Relaxed structures: KAu3S2

In KAu3S2, every K atom was replaced by Na, Rb or Ag. Each began in the structure of KAu3S2, and the atoms and the lattice relaxed within its symmetry.

KAu3S2 (C2/m), unstable to distortion according to a learned potential, relaxed in PBE (GPAW):
{"group": "C2/m", "cell": {"a": 19.241, "b": 4.474, "c": 8.711, "beta": 115.2}, "sites": [["Au", "4i", 0.0403, 0, 0.3885], ["Au", "4i", 0.1421, 0.5, 0.2743], ["Au", "4i", 0.2118, 0.5, 0.6641], ["K", "4i", 0.1284, 0, 0.946], ["S", "4i", 0.0242, 0.5, 0.2908], ["S", "4i", 0.2429, 0, 0.7589]]}

AgAu3S2 (C2/m), held on the lattice of KAu3S2, relaxed in PBE (GPAW):
{"group": "C2/m", "cell": {"a": 19.231, "b": 4.474, "c": 8.71, "beta": 115.13}, "sites": [["Ag", "4i", 0.0938, 0, 0.0318], ["Au", "4i", 0.0081, 0, 0.677], ["Au", "4i", 0.1144, 0.5, 0.2455], ["Au", "4i", 0.2438, 0, 0.3238], ["S", "4i", 0.0092, 0.5, 0.7609], ["S", "4i", 0.2343, 0.5, 0.2306]]}
